LaLi3Al2 (P6/mmm)

This crystal was built from LaAg3Al2 (P6/mmm) by replacing Ag by Li.

Structure relaxed by r2SCAN in our DFT code. Also run on that structure: PBEsol+SOC (VASP). Relaxed separately: the hybrid HSE06 (our DFT code) and PBEsol (our DFT code).

Computing times, on virtual CPUs of a shared AMD EPYC server
Method | k-points | One run
r2SCAN (our DFT code) | 8×8×9 | 20 s on 1 CPU
r2SCAN (VASP) | 8×8×9 | not given
PBEsol (our DFT code) | 8×8×9 | 9.1 s on 1 CPU
PBEsol+SOC (VASP) | 8×8×9 | not given
r2SCAN+rVV10 (VASP) | 8×8×9 | not given
MS-PBEl (VASP) | 8×8×9 | not given
HSE12s (our DFT code) | 7×7×7 | 33 s on 4 CPUs
HSE06 (our DFT code) | 7×7×7 | 29 s on 4 CPUs
One run is the wall time to compute the 6-atom cell from scratch, at fixed geometry with those k-points, plus any analysis of its bands, orbitals and charges, which differs between methods.

A machine-learned potential finds that this structure, once disturbed, distorts and gains at least 10 meV per atom. HSE06 tends to make a metal's bands too wide and its moments too large, so a GGA is often nearer to measurement. The density of states is a broadened average over interpolated bands, and can be 20% or more from the value at the Fermi level itself.

{"space_group": "P6/mmm (No. 191)", "abc_angstrom": [5.559, 5.559, 4.776], "angles": [90, 90, 120], "sites": [["Al", "2c", 0.3333, 0.6667, 0], ["Li", "3g", 0, 0.5, 0.5], ["La", "1a", 0, 0, 0]]}

At 0 K, PBEsol finds it unstable against strain.

Property | Method and value
Formation energy (eV/atom) | r2SCAN gives −0.106, HSE06 gives −0.131, PBEsol gives −0.099
Volume per atom (Å³) | r2SCAN gives 21.30, HSE06 gives 21.09, PBEsol gives 20.48
Density of states at E_F (states/eV per atom) | r2SCAN gives 0.65, HSE06 gives 0.51, PBEsol gives 0.72, PBEsol+SOC gives 0.73
Highest phonon at Γ (cm⁻¹) | HSE06 gives 451, PBEsol gives 459

It has no band gap in r2SCAN. It has none in HSE12s or HSE06 either.